Computed properties of Zr3RhGa3Ge2 (P-62m)

The starting structure is a calculated one from the Alexandria database (agm002275142).

The geometry is from r2SCAN (our DFT code, 500 eV cutoff) under symmetry constraints. Single-point runs followed with the hybrid HSE06 (our DFT code) and the hybrid HSEsol+SOC (our DFT code). Values from PBEsol (our DFT code) follow a separate relaxation.

Computing times, on virtual CPUs of a shared AMD EPYC server
Method | k-points | One run
r2SCAN (our DFT code) | 5×5×8 | 51 s on 1 CPU
r2SCAN (GPAW) | 5×5×8 | not given
PBEsol (our DFT code) | 5×5×8 | 36 s on 1 CPU
MS-PBEl (VASP) | 5×5×8 | not given
r2SCAN+SOC (our DFT code) | 5×5×8 | 62 s on 2 CPUs
HSEsol+SOC (our DFT code) | 5×5×8 | 3.5 min on 16 CPUs
HSE06 (our DFT code) | 5×5×8 | 52 s on 6 CPUs
PBEsol+DMFT (w2dynamics) | 8×6×6 | not given
One run is the wall time to compute the 9-atom cell from scratch, at fixed geometry with those k-points, plus any analysis of its bands, orbitals and charges, which differs between methods. DMFT's k-points and times are for primitive cells, which can have fewer atoms, and one run covers its bands and all the iterations of its loop.

HSE06 tends to make a metal's bands too wide and its moments too large, so a GGA is often nearer to measurement. HSEsol+SOC tends to make a metal's bands too wide and its moments too large, so a GGA is often nearer to measurement. HSEsol is HSE06's screened hybrid on PBEsol in place of PBE. The density of states is a broadened average over interpolated bands, and can be 20% or more from the value at the Fermi level itself.

The crystal is hexagonal (P-62m). Its primitive cell in fractional coordinates:
a, b, c = 6.718, 6.718, 3.967 Å; α, β, γ = 90°, 90°, 120°
Ga 0.7608 0 0.5
Ga 0.2392 0.2392 0.5
Ga 0 0.7608 0.5
Ge 0.3333 0.6667 0.5
Ge 0.6667 0.3333 0.5
Zr 0.4181 0 0
Zr 0.5819 0.5819 0
Zr 0 0.4181 0
Rh 0 0 0

At 0 K, PBEsol finds an imaginary vibration in a supercell of 108 atoms, which may only come from too few k-points.

Property | Method and value
Formation energy (eV/atom) | r2SCAN gives −0.686, PBEsol gives −0.698
Volume per atom (Å³) | r2SCAN gives 17.23, PBEsol gives 16.88
Density of states at E_F (states/eV per atom) | r2SCAN gives 0.70, HSE06 gives 0.60, PBEsol gives 0.74, HSEsol+SOC gives 0.53
Highest phonon at Γ (cm⁻¹) | PBEsol gives 255

It has no band gap in r2SCAN, and the states at the Fermi level are mainly Zr d. It has none in HSEsol+SOC or HSE06 either. Dynamical mean-field theory (PBEsol+DMFT in w2dynamics; U = 4.5 eV and J = 0.67 eV on Rh d) describes the paramagnet at 600 K. Such results depend on U and J. The paramagnet is a Fermi liquid. It has a mass enhancement of 1.0 and no large unscreened d moment.